Relaxed structures: Al5P2As3

Biaxial strain was applied to Al5P2As3 in the (110) plane. Positive strain is tensile. Indices refer to the conventional cell of the ordered crystal (I-4m2). On the cubic axes of the simpler crystal in which P and As aren't told apart, (110) is of the type {100}. The atoms and the rest of the lattice relaxed, so that the only stress is the imposed one.

Al5P2As3 (I-4m2), -2% biaxial strain in the (110) plane, relaxed in r2SCAN (our DFT code):
{"group": "F222", "cell": {"a": 5.488, "b": 5.705, "c": 27.395}, "sites": [["Al", "4c", 0.25, 0.25, 0.25], ["Al", "8h", 0.25, 0.25, 0.0514], ["Al", "8h", 0.25, 0.25, 0.6542], ["As", "4b", 0, 0, 0.5], ["As", "8g", 0, 0, 0.1028], ["P", "8g", 0, 0, 0.2979]]}

Al5P2As3 (I-4m2), -2% biaxial strain in the (110) plane, relaxed in PBEsol (our DFT code):
{"group": "F222", "cell": {"a": 5.485, "b": 5.707, "c": 27.352}, "sites": [["Al", "4d", 0.25, 0.25, 0.75], ["Al", "8h", 0.25, 0.25, 0.1544], ["Al", "8h", 0.25, 0.25, 0.5515], ["As", "4a", 0, 0, 0], ["As", "8g", 0, 0, 0.397], ["P", "8g", 0, 0, 0.2023]]}

Al5P2As3 (I-4m2), -2% biaxial strain in the (110) plane, relaxed in LDA (CP2K):
{"group": "F222", "cell": {"a": 5.443, "b": 5.66, "c": 27.152}, "sites": [["Al", "4c", 0.25, 0.25, 0.25], ["Al", "8h", 0.25, 0.25, 0.0515], ["Al", "8h", 0.25, 0.25, 0.6543], ["As", "4b", 0, 0, 0.5], ["As", "8g", 0, 0, 0.1029], ["P", "8g", 0, 0, 0.2978]]}

Al5P2As3 (I-4m2), -1% biaxial strain in the (110) plane, relaxed in r2SCAN (our DFT code):
{"group": "F222", "cell": {"a": 5.544, "b": 5.653, "c": 27.675}, "sites": [["Al", "4d", 0.25, 0.25, 0.75], ["Al", "8h", 0.25, 0.25, 0.1542], ["Al", "8h", 0.25, 0.25, 0.5514], ["As", "4a", 0, 0, 0], ["As", "8g", 0, 0, 0.3972], ["P", "8g", 0, 0, 0.2021]]}

Al5P2As3 (I-4m2), -1% biaxial strain in the (110) plane, relaxed in PBEsol (our DFT code):
{"group": "F222", "cell": {"a": 5.54, "b": 5.652, "c": 27.631}, "sites": [["Al", "4d", 0.25, 0.25, 0.75], ["Al", "8h", 0.25, 0.25, 0.1544], ["Al", "8h", 0.25, 0.25, 0.5515], ["As", "4a", 0, 0, 0], ["As", "8g", 0, 0, 0.397], ["P", "8g", 0, 0, 0.2022]]}

Al5P2As3 (I-4m2), -1% biaxial strain in the (110) plane, relaxed in LDA (CP2K):
{"group": "F222", "cell": {"a": 5.498, "b": 5.607, "c": 27.429}, "sites": [["Al", "4d", 0.25, 0.25, 0.75], ["Al", "8h", 0.25, 0.25, 0.1543], ["Al", "8h", 0.25, 0.25, 0.5515], ["As", "4a", 0, 0, 0], ["As", "8g", 0, 0, 0.3971], ["P", "8g", 0, 0, 0.2022]]}

Al5P2As3 (I-4m2), +1% biaxial strain in the (110) plane, relaxed in r2SCAN (our DFT code):
{"group": "F222", "cell": {"a": 5.546, "b": 5.656, "c": 28.234}, "sites": [["Al", "4d", 0.25, 0.25, 0.75], ["Al", "8h", 0.25, 0.25, 0.1541], ["Al", "8h", 0.25, 0.25, 0.5514], ["As", "4b", 0, 0, 0.5], ["As", "8g", 0, 0, 0.1027], ["P", "8g", 0, 0, 0.298]]}

Al5P2As3 (I-4m2), +1% biaxial strain in the (110) plane, relaxed in PBEsol (our DFT code):
{"group": "F222", "cell": {"a": 5.539, "b": 5.652, "c": 28.19}, "sites": [["Al", "4d", 0.25, 0.25, 0.75], ["Al", "8h", 0.25, 0.25, 0.1543], ["Al", "8h", 0.25, 0.25, 0.5515], ["As", "4b", 0, 0, 0.5], ["As", "8g", 0, 0, 0.1029], ["P", "8g", 0, 0, 0.2978]]}

Al5P2As3 (I-4m2), +1% biaxial strain in the (110) plane, relaxed in LDA (CP2K):
{"group": "F222", "cell": {"a": 5.499, "b": 5.609, "c": 27.983}, "sites": [["Al", "4b", 0, 0, 0.5], ["Al", "8g", 0, 0, 0.0958], ["Al", "8g", 0, 0, 0.3014], ["As", "4c", 0.25, 0.25, 0.25], ["As", "8h", 0.25, 0.25, 0.6472], ["P", "8h", 0.25, 0.25, 0.0479]]}

Al5P2As3 (I-4m2), +2% biaxial strain in the (110) plane, relaxed in r2SCAN (our DFT code):
{"group": "F222", "cell": {"a": 5.491, "b": 5.712, "c": 28.513}, "sites": [["Al", "4b", 0, 0, 0.5], ["Al", "8g", 0, 0, 0.096], ["Al", "8g", 0, 0, 0.3014], ["As", "4c", 0.25, 0.25, 0.25], ["As", "8h", 0.25, 0.25, 0.6473], ["P", "8h", 0.25, 0.25, 0.048]]}

Al5P2As3 (I-4m2), +2% biaxial strain in the (110) plane, relaxed in PBEsol (our DFT code):
{"group": "F222", "cell": {"a": 5.48, "b": 5.708, "c": 28.469}, "sites": [["Al", "4d", 0.25, 0.25, 0.75], ["Al", "8h", 0.25, 0.25, 0.1542], ["Al", "8h", 0.25, 0.25, 0.5515], ["As", "4b", 0, 0, 0.5], ["As", "8g", 0, 0, 0.1028], ["P", "8g", 0, 0, 0.2979]]}

Al5P2As3 (I-4m2), +2% biaxial strain in the (110) plane, relaxed in LDA (CP2K):
{"group": "F222", "cell": {"a": 5.442, "b": 5.665, "c": 28.26}, "sites": [["Al", "4a", 0, 0, 0], ["Al", "8g", 0, 0, 0.1986], ["Al", "8g", 0, 0, 0.4041], ["As", "4d", 0.25, 0.25, 0.75], ["As", "8h", 0.25, 0.25, 0.1472], ["P", "8h", 0.25, 0.25, 0.5479]]}

Al5P2As3 (I-4m2), +2% biaxial strain in the (110) plane, other dimensions held, relaxed in r2SCAN (our DFT code):
{"group": "F222", "cell": {"a": 5.6, "b": 5.712, "c": 28.513}, "sites": [["Al", "4b", 0, 0, 0.5], ["Al", "8g", 0, 0, 0.096], ["Al", "8g", 0, 0, 0.3014], ["As", "4c", 0.25, 0.25, 0.25], ["As", "8h", 0.25, 0.25, 0.6473], ["P", "8h", 0.25, 0.25, 0.048]]}

Al5P2As3 (I-4m2), +2% biaxial strain in the (110) plane, other dimensions held, relaxed in PBEsol (our DFT code):
{"group": "F222", "cell": {"a": 5.596, "b": 5.708, "c": 28.469}, "sites": [["Al", "4b", 0, 0, 0.5], ["Al", "8g", 0, 0, 0.0957], ["Al", "8g", 0, 0, 0.3015], ["As", "4c", 0.25, 0.25, 0.25], ["As", "8h", 0.25, 0.25, 0.6471], ["P", "8h", 0.25, 0.25, 0.0478]]}

Al5P2As3 (I-4m2), +2% biaxial strain in the (110) plane, other dimensions held, relaxed in LDA (CP2K):
{"group": "F222", "cell": {"a": 5.554, "b": 5.665, "c": 28.26}, "sites": [["Al", "4d", 0.25, 0.25, 0.75], ["Al", "8h", 0.25, 0.25, 0.1542], ["Al", "8h", 0.25, 0.25, 0.5514], ["As", "4b", 0, 0, 0.5], ["As", "8g", 0, 0, 0.1028], ["P", "8g", 0, 0, 0.2979]]}
